Relaxed structures: Cu2HfP2

In Cu2HfP2, every Hf atom was replaced by Ti or Zr. Each began in the structure of Cu2HfP2, and the atoms and the lattice relaxed within its symmetry.

Cu2HfP2 (P-3m1), relaxed in r2SCAN (VASP):
{"group": "P-3m1", "cell": {"a": 3.779, "c": 6.127}, "sites": [["Cu", "2d", "1/3", "2/3", 0.3643], ["Hf", "1a", 0, 0, 0], ["P", "2d", "1/3", "2/3", 0.7534]]}

Cu2HfP2 (P-3m1), relaxed in LDA (ABINIT):
{"group": "P-3m1", "cell": {"a": 3.723, "c": 5.986}, "sites": [["Cu", "2d", "1/3", "2/3", 0.3585], ["Hf", "1a", 0, 0, 0], ["P", "2d", "1/3", "2/3", 0.75]]}

Cu2HfP2 (P-3m1), relaxed in WC (SIESTA):
{"group": "P-3m1", "cell": {"a": 3.77, "c": 6.105}, "sites": [["Cu", "2d", "1/3", "2/3", 0.3653], ["Hf", "1a", 0, 0, 0], ["P", "2d", "1/3", "2/3", 0.7549]]}

Cu2TiP2 (P-3m1), relaxed in PBEsol (VASP):
{"group": "P-3m1", "cell": {"a": 3.685, "c": 5.924}, "sites": [["Cu", "2d", "1/3", "2/3", 0.3629], ["P", "2d", "1/3", "2/3", 0.7633], ["Ti", "1a", 0, 0, 0]]}

Cu2TiP2 (P-3m1), relaxed in LDA (ABINIT):
{"group": "P-3m1", "cell": {"a": 3.65, "c": 5.856}, "sites": [["Cu", "2d", "1/3", "2/3", 0.3616], ["P", "2d", "1/3", "2/3", 0.7616], ["Ti", "1a", 0, 0, 0]]}

Cu2TiP2 (P-3m1), relaxed in WC (SIESTA):
{"group": "P-3m1", "cell": {"a": 3.694, "c": 5.98}, "sites": [["Cu", "2d", "1/3", "2/3", 0.3656], ["P", "2d", "1/3", "2/3", 0.7657], ["Ti", "1a", 0, 0, 0]]}

Cu2ZrP2 (P-3m1), relaxed in r2SCAN (VASP):
{"group": "P-3m1", "cell": {"a": 3.8, "c": 6.158}, "sites": [["Cu", "2d", "1/3", "2/3", 0.3612], ["P", "2d", "1/3", "2/3", 0.7483], ["Zr", "1a", 0, 0, 0]]}

Cu2ZrP2 (P-3m1), relaxed in LDA (ABINIT):
{"group": "P-3m1", "cell": {"a": 3.741, "c": 6.031}, "sites": [["Cu", "2d", "1/3", "2/3", 0.3572], ["P", "2d", "1/3", "2/3", 0.7453], ["Zr", "1a", 0, 0, 0]]}

Cu2TiP2 (P-3m1), held on the lattice of Cu2HfP2, relaxed in r2SCAN (VASP):
{"group": "P-3m1", "cell": {"a": 3.779, "c": 6.128}, "sites": [["Cu", "2d", "1/3", "2/3", 0.3648], ["P", "2d", "1/3", "2/3", 0.7623], ["Ti", "1a", 0, 0, 0]]}

Cu2TiP2 (P-3m1), held on the lattice of Cu2HfP2, relaxed in PBEsol (VASP):
{"group": "P-3m1", "cell": {"a": 3.759, "c": 6.067}, "sites": [["Cu", "2d", "1/3", "2/3", 0.3623], ["P", "2d", "1/3", "2/3", 0.7623], ["Ti", "1a", 0, 0, 0]]}

Cu2TiP2 (P-3m1), held on the lattice of Cu2HfP2, relaxed in LDA (ABINIT):
{"group": "P-3m1", "cell": {"a": 3.722, "c": 5.986}, "sites": [["Cu", "2d", "1/3", "2/3", 0.3606], ["P", "2d", "1/3", "2/3", 0.7602], ["Ti", "1a", 0, 0, 0]]}
